Computed properties of Ta2NbIr3Ga3 (Ama2)

Ta2NbIr3Ga3 was modelled from TaIrAl (P-62m) by replacing 33.3% of the Ta by Nb in an ordered pattern, then replacing Al by Ga, then rearranging the Nb and Ta atoms into a pattern of space group Ama2.

Method
r2SCAN: meta-GGA DFT (VASP), gave the structure
PET-OMat-S: machine-learned potential, relaxed for itself

Computing times, on virtual CPUs of a shared AMD EPYC server
Method | k-points | One run
r2SCAN (VASP) | 5×5×5 | not given
r2SCAN (GPAW) | 5×5×5 | 13 min on 8 CPUs
OFR2 (VASP) | 5×5×5 | not given
PET-OMat-S | n/a | under 1 s on 1 CPU
One run is the wall time to compute the 18-atom cell from scratch, at fixed geometry with those k-points, plus any analysis of its bands, orbitals and charges, which differs between methods.

The density of states is a broadened average over interpolated bands, and can be 20% or more from the value at the Fermi level itself.

Structure
data_Ta2NbIr3Ga3
_symmetry_space_group_name_H-M 'Ama2'
_symmetry_Int_Tables_number 40
_cell_length_a 5.844
_cell_length_b 12.845
_cell_length_c 7.419
_cell_angle_alpha 90
_cell_angle_beta 90
_cell_angle_gamma 90
loop_
_atom_site_label
_atom_site_fract_x
_atom_site_fract_y
_atom_site_fract_z
Ga1 0.0001 0.1474 0.8539
Ga2 0 0 0.2925
Nb1 0.75 0.1826 0.183
Ta1 0.25 0.1851 0.1847
Ta2 0.25 0.0004 0.6326
Ir1 0.25 0.0012 0.9984
Ir2 0 0.3341 0.0006

Stability
At 0 K, PET-OMat-S finds no imaginary vibration in a supercell of 36 atoms.

Properties
Property | Method and value
Formation energy (eV/atom) | r2SCAN gives −0.628, PET-OMat-S gives −0.518
Volume per atom (Å³) | r2SCAN gives 15.47, PET-OMat-S gives 15.78
Bulk modulus (GPa) | PET-OMat-S gives 204
Density of states within 0.4 eV of E_F (states/eV per atom) | r2SCAN gives 0.35

It has no band gap in r2SCAN, and the states at the Fermi level are mainly Ir d and Ta d.